Crystal record: AuMn2VO4 (Pmmm)

AuMn2VO4 was derived from AuMn2FeO4 (Pmmm; itself made from MnNiO2 by substitution) by replacing Fe by Ti, then replacing Ti by V.

LDA: plane-wave DFT (VASP), gave the structure
r2SCAN: meta-GGA DFT (VASP), at the LDA geometry

Computing times, on virtual CPUs of a shared server
Method | k-points | One run
LDA (VASP) | 12×9×5 | 2.1 min on 16 CPUs
r2SCAN (VASP) | 12×9×5 | 20 min on 16 CPUs
One run is the wall time to compute the 8-atom cell from scratch, at fixed geometry with those k-points, plus any analysis of its bands, orbitals and charges, which differs between methods.

A machine-learned potential finds that this structure, once disturbed, distorts and gains at least 82 meV per atom. The density of states is a broadened average over interpolated bands, and can be 20% or more from the value at the Fermi level itself. LDA often misses the gap of magnetic compounds like this one. The formation energy's elemental references include antiferromagnetic fcc Mn. The spins were started parallel, and another order may lie lower.

The crystal is orthorhombic (Pmmm). Its primitive cell in JSON:
{"lattice_angstrom": [[2.9013, 0.0, 0.0], [0.0, 3.9942, 0.0], [0.0, 0.0, 7.4623]], "species": ["O", "O", "O", "O", "Mn", "Mn", "V", "Au"], "fractional": [[0.5, 0.0, 0.1733], [0.0, 0.5, 0.0], [0.5, 0.0, 0.8267], [0.0, 0.5, 0.5], [0.5, 0.5, 0.2576], [0.5, 0.5, 0.7424], [0.0, 0.0, 0.0], [0.0, 0.0, 0.5]]}

Property | Method and value
Formation energy (eV/atom) | LDA gives −1.216
Spin moment per atom (μB) | LDA gives 1.30, r2SCAN gives 1.45
Volume per atom (Å³) | LDA gives 10.81
Density of states at E_F (states/eV per atom) | LDA gives 0.54, r2SCAN gives 0.34

It has no band gap in LDA, and the states at the Fermi level are mainly V d and Mn d. The machine-learned potential MACE-MPA-0 has no result, as it relaxes the crystal to another structure.